Relaxed structures: Zr3PtSe8

Hydrostatic pressure was applied to Zr3PtSe8. The atoms and the lattice relaxed at each pressure.

Zr3PtSe8 (P-3m1), at 1.5 GPa, relaxed in r2SCAN+D3(BJ):
{"group": "P-3m1", "cell": {"a": 3.738, "c": 23.248}, "sites": [["Pt", "1a", 0, 0, 0], ["Se", "2d", "1/3", "2/3", 0.0551], ["Se", "2d", "1/3", "2/3", 0.3089], ["Se", "2d", "1/3", "2/3", 0.568], ["Se", "2d", "1/3", "2/3", 0.8272], ["Zr", "1b", 0, 0, 0.5], ["Zr", "2c", 0, 0, 0.241]]}

Zr3PtSe8 (P-3m1), at 1.5 GPa, relaxed in rVV10:
{"group": "P-3m1", "cell": {"a": 3.786, "c": 23.314}, "sites": [["Pt", "1a", 0, 0, 0], ["Se", "2d", "1/3", "2/3", 0.0568], ["Se", "2d", "1/3", "2/3", 0.31], ["Se", "2d", "1/3", "2/3", 0.5689], ["Se", "2d", "1/3", "2/3", 0.828], ["Zr", "1b", 0, 0, 0.5], ["Zr", "2c", 0, 0, 0.2413]]}

Zr3PtSe8 (P-3m1), at 1.5 GPa, relaxed in HSE06+D3(BJ):
{"group": "P-3m1", "cell": {"a": 3.682, "c": 22.487}, "sites": [["Pt", "1a", 0, 0, 0], ["Se", "2d", "1/3", "2/3", 0.0568], ["Se", "2d", "1/3", "2/3", 0.3107], ["Se", "2d", "1/3", "2/3", 0.5706], ["Se", "2d", "1/3", "2/3", 0.8306], ["Zr", "1b", 0, 0, 0.5], ["Zr", "2c", 0, 0, 0.2403]]}

Zr3PtSe8 (P-3m1), at 3 GPa, relaxed in r2SCAN+D3(BJ):
{"group": "P-3m1", "cell": {"a": 3.716, "c": 22.81}, "sites": [["Pt", "1a", 0, 0, 0], ["Se", "2d", "1/3", "2/3", 0.0563], ["Se", "2d", "1/3", "2/3", 0.3101], ["Se", "2d", "1/3", "2/3", 0.5694], ["Se", "2d", "1/3", "2/3", 0.8289], ["Zr", "1b", 0, 0, 0.5], ["Zr", "2c", 0, 0, 0.2408]]}

Zr3PtSe8 (P-3m1), at 3 GPa, relaxed in rVV10:
{"group": "P-3m1", "cell": {"a": 3.761, "c": 22.937}, "sites": [["Pt", "1a", 0, 0, 0], ["Se", "2d", "1/3", "2/3", 0.0578], ["Se", "2d", "1/3", "2/3", 0.3111], ["Se", "2d", "1/3", "2/3", 0.5701], ["Se", "2d", "1/3", "2/3", 0.8295], ["Zr", "1b", 0, 0, 0.5], ["Zr", "2c", 0, 0, 0.2412]]}

Zr3PtSe8 (P-3m1), at 3 GPa, relaxed in HSE06+D3(BJ):
{"group": "P-3m1", "cell": {"a": 3.66, "c": 22.186}, "sites": [["Pt", "1a", 0, 0, 0], ["Se", "2d", "1/3", "2/3", 0.0578], ["Se", "2d", "1/3", "2/3", 0.3117], ["Se", "2d", "1/3", "2/3", 0.5716], ["Se", "2d", "1/3", "2/3", 0.8319], ["Zr", "1b", 0, 0, 0.5], ["Zr", "2c", 0, 0, 0.2402]]}

Zr3PtSe8 (P-3m1), at 6 GPa, relaxed in r2SCAN+D3(BJ):
{"group": "P-3m1", "cell": {"a": 3.676, "c": 22.232}, "sites": [["Pt", "1a", 0, 0, 0], ["Se", "2d", "1/3", "2/3", 0.058], ["Se", "2d", "1/3", "2/3", 0.3117], ["Se", "2d", "1/3", "2/3", 0.5713], ["Se", "2d", "1/3", "2/3", 0.8314], ["Zr", "1b", 0, 0, 0.5], ["Zr", "2c", 0, 0, 0.2406]]}

Zr3PtSe8 (P-3m1), at 6 GPa, relaxed in rVV10:
{"group": "P-3m1", "cell": {"a": 3.717, "c": 22.439}, "sites": [["Pt", "1a", 0, 0, 0], ["Se", "2d", "1/3", "2/3", 0.0594], ["Se", "2d", "1/3", "2/3", 0.3128], ["Se", "2d", "1/3", "2/3", 0.5719], ["Se", "2d", "1/3", "2/3", 0.8314], ["Zr", "1b", 0, 0, 0.5], ["Zr", "2c", 0, 0, 0.2413]]}

Zr3PtSe8 (P-3m1), at 6 GPa, relaxed in HSE06+D3(BJ):
{"group": "P-3m1", "cell": {"a": 3.621, "c": 21.761}, "sites": [["Pt", "1a", 0, 0, 0], ["Se", "2d", "1/3", "2/3", 0.0592], ["Se", "2d", "1/3", "2/3", 0.3131], ["Se", "2d", "1/3", "2/3", 0.5732], ["Se", "2d", "1/3", "2/3", 0.8337], ["Zr", "1b", 0, 0, 0.5], ["Zr", "2c", 0, 0, 0.2402]]}
